Relaxed structures: MgHg3Se4

In MgHg3Se4, every Se atom was replaced by S or Te. Each began in the structure of MgHg3Se4, and the atoms and the lattice relaxed within its symmetry.

MgHg3Se4 (C2/m), unstable to distortion according to a learned potential, relaxed in SG4 (VASP):
{"group": "C2/m", "cell": {"a": 13.443, "b": 4.017, "c": 6.933, "beta": 99.5}, "sites": [["Hg", "2a", 0, 0, 0], ["Hg", "4i", 0.2428, 0.5, 0.24], ["Mg", "2d", 0, 0.5, 0.5], ["Se", "4i", 0.1083, 0, 0.3412], ["Se", "4i", 0.1337, 0.5, 0.8276]]}

MgHg3S4 (C2/m), unstable to distortion according to a learned potential, relaxed in PBEsol (Quantum ESPRESSO):
{"group": "C2/m", "cell": {"a": 13.026, "b": 3.871, "c": 6.673, "beta": 99.26}, "sites": [["Hg", "2a", 0, 0, 0], ["Hg", "4i", 0.2404, 0.5, 0.2393], ["Mg", "2d", 0, 0.5, 0.5], ["S", "4i", 0.1025, 0, 0.3329], ["S", "4i", 0.1389, 0.5, 0.8156]]}

MgHg3S4 (C2/m), unstable to distortion according to a learned potential, relaxed in r2SCAN (VASP):
{"group": "C2/m", "cell": {"a": 13.277, "b": 3.914, "c": 6.774, "beta": 99.38}, "sites": [["Hg", "2a", 0, 0, 0], ["Hg", "4i", 0.2388, 0.5, 0.2376], ["Mg", "2d", 0, 0.5, 0.5], ["S", "4i", 0.0975, 0, 0.3298], ["S", "4i", 0.1426, 0.5, 0.8053]]}

MgHg3S4 (C2/m), unstable to distortion according to a learned potential, relaxed in SG4 (VASP):
{"group": "C2/m", "cell": {"a": 12.986, "b": 3.859, "c": 6.646, "beta": 99.17}, "sites": [["Hg", "2a", 0, 0, 0], ["Hg", "4i", 0.24, 0.5, 0.2387], ["Mg", "2d", 0, 0.5, 0.5], ["S", "4i", 0.1033, 0, 0.3358], ["S", "4i", 0.1378, 0.5, 0.8178]]}

MgHg3S4 (C2/m), held on the lattice of MgHg3Se4, relaxed in HSE06 (VASP):
{"group": "C2/m", "cell": {"a": 13.918, "b": 4.073, "c": 7.077, "beta": 99.69}, "sites": [["Hg", "2a", 0, 0, 0], ["Hg", "4i", 0.2435, 0.5, 0.2438], ["Mg", "2d", 0, 0.5, 0.5], ["S", "4i", 0.0826, 0, 0.3189], ["S", "4i", 0.1576, 0.5, 0.777]]}

MgHg3S4 (C2/m), held on the lattice of MgHg3Se4, relaxed in PBEsol (Quantum ESPRESSO):
{"group": "C2/m", "cell": {"a": 13.493, "b": 4.032, "c": 6.959, "beta": 99.61}, "sites": [["Hg", "2a", 0, 0, 0], ["Hg", "4i", 0.2387, 0.5, 0.2315], ["Mg", "2d", 0, 0.5, 0.5], ["S", "4i", 0.0922, 0, 0.3206], ["S", "4i", 0.1504, 0.5, 0.7951]]}

MgHg3S4 (C2/m), held on the lattice of MgHg3Se4, relaxed in r2SCAN (VASP):
{"group": "C2/m", "cell": {"a": 13.836, "b": 4.079, "c": 7.07, "beta": 99.72}, "sites": [["Hg", "2a", 0, 0, 0], ["Hg", "4i", 0.2427, 0.5, 0.24], ["Mg", "2d", 0, 0.5, 0.5], ["S", "4i", 0.0856, 0, 0.3201], ["S", "4i", 0.1539, 0.5, 0.7835]]}

MgHg3S4 (C2/m), held on the lattice of MgHg3Se4, relaxed in SG4 (VASP):
{"group": "C2/m", "cell": {"a": 13.444, "b": 4.022, "c": 6.934, "beta": 99.51}, "sites": [["Hg", "2a", 0, 0, 0], ["Hg", "4i", 0.2371, 0.5, 0.2278], ["Mg", "2d", 0, 0.5, 0.5], ["S", "4i", 0.0927, 0, 0.3225], ["S", "4i", 0.1498, 0.5, 0.7971]]}
